Relaxed structures: As5SbSe2Te7

In As5SbSe2Te7, one Se atom in 6 (3-fold site) was replaced by P, S or Cl. All runs used one cell of 45 atoms, in which the atoms and the lattice relaxed.

As5SbSe2Te7 (P3m1), relaxed in PBEsol:
{"group": "P3m1", "cell": {"a": 4.015, "c": 28.616}, "sites": [["As", "1a", 0, 0, 0.3932], ["As", "1a", 0, 0, 0.6031], ["As", "1b", "1/3", "2/3", 0.9408], ["As", "1c", "2/3", "1/3", 0.0532], ["As", "1c", "2/3", "1/3", 0.2655], ["Sb", "1b", "1/3", "2/3", 0.7402], ["Se", "1a", 0, 0, 0.9963], ["Se", "1c", "2/3", "1/3", 0.8931], ["Te", "1a", 0, 0, 0.2097], ["Te", "1a", 0, 0, 0.8036], ["Te", "1b", "1/3", "2/3", 0.1091], ["Te", "1b", "1/3", "2/3", 0.3291], ["Te", "1b", "1/3", "2/3", 0.5475], ["Te", "1c", "2/3", "1/3", 0.4491], ["Te", "1c", "2/3", "1/3", 0.6665]]}

P substituting for Se (3-fold site) in As5SbSe2Te7 (P3m1), 1 in 6, relaxed in PBEsol:
{"group": "P31m", "cell": {"a": 6.944, "c": 28.295}, "sites": [["As", "1a", 0, 0, 0.7354], ["As", "1a", 0, 0, 0.9523], ["As", "2b", "1/3", "2/3", 0.7359], ["As", "2b", "1/3", "2/3", 0.9463], ["As", "3c", 0, 0.3081, 0.064], ["As", "3c", 0, 0.667, 0.606], ["As", "3c", 0, 0.6671, 0.3956], ["P", "1a", 0, 0, 0.1095], ["Sb", "3c", 0, 0.3339, 0.2564], ["Se", "2b", "1/3", "2/3", 0.1099], ["Se", "3c", 0, 0.678, 0.0048], ["Te", "1a", 0, 0, 0.3316], ["Te", "1a", 0, 0, 0.5489], ["Te", "2b", "1/3", "2/3", 0.3317], ["Te", "2b", "1/3", "2/3", 0.5491], ["Te", "3c", 0, 0.3337, 0.4525], ["Te", "3c", 0, 0.3339, 0.6707], ["Te", "3c", 0, 0.337, 0.8909], ["Te", "3c", 0, 0.6684, 0.7923], ["Te", "3c", 0, 0.6686, 0.1922]]}

S substituting for Se (3-fold site) in As5SbSe2Te7 (P3m1), 1 in 6, relaxed in PBEsol:
{"group": "P31m", "cell": {"a": 6.945, "c": 28.564}, "sites": [["As", "1a", 0, 0, 0.053], ["As", "1a", 0, 0, 0.2653], ["As", "2b", "1/3", "2/3", 0.0519], ["As", "2b", "1/3", "2/3", 0.2651], ["As", "3c", 0, 0.3261, 0.9394], ["As", "3c", 0, 0.6668, 0.3933], ["As", "3c", 0, 0.667, 0.6039], ["S", "1a", 0, 0, 0.8976], ["Sb", "3c", 0, 0.3338, 0.7414], ["Se", "2b", "1/3", "2/3", 0.8918], ["Se", "3c", 0, 0.6617, 0.995], ["Te", "1a", 0, 0, 0.4494], ["Te", "1a", 0, 0, 0.6673], ["Te", "2b", "1/3", "2/3", 0.4493], ["Te", "2b", "1/3", "2/3", 0.6673], ["Te", "3c", 0, 0.3328, 0.1083], ["Te", "3c", 0, 0.3331, 0.548], ["Te", "3c", 0, 0.3332, 0.3288], ["Te", "3c", 0, 0.6665, 0.2091], ["Te", "3c", 0, 0.6676, 0.8049]]}

Cl substituting for Se (3-fold site) in As5SbSe2Te7 (P3m1), 1 in 6, relaxed in PBEsol:
{"group": "P31m", "cell": {"a": 7.029, "c": 28.136}, "sites": [["As", "1a", 0, 0, 0.736], ["As", "1a", 0, 0, 0.9375], ["As", "2b", "1/3", "2/3", 0.7357], ["As", "2b", "1/3", "2/3", 0.9446], ["As", "3c", 0, 0.3646, 0.0547], ["As", "3c", 0, 0.6664, 0.6075], ["As", "3c", 0, 0.6679, 0.3995], ["Cl", "1a", 0, 0, 0.1028], ["Sb", "3c", 0, 0.3348, 0.2617], ["Se", "2b", "1/3", "2/3", 0.1038], ["Se", "3c", 0, 0.6587, 0.0021], ["Te", "1a", 0, 0, 0.3362], ["Te", "1a", 0, 0, 0.5514], ["Te", "2b", "1/3", "2/3", 0.3357], ["Te", "2b", "1/3", "2/3", 0.5514], ["Te", "3c", 0, 0.3333, 0.4555], ["Te", "3c", 0, 0.3336, 0.6725], ["Te", "3c", 0, 0.3349, 0.887], ["Te", "3c", 0, 0.6668, 0.7925], ["Te", "3c", 0, 0.6668, 0.1982]]}
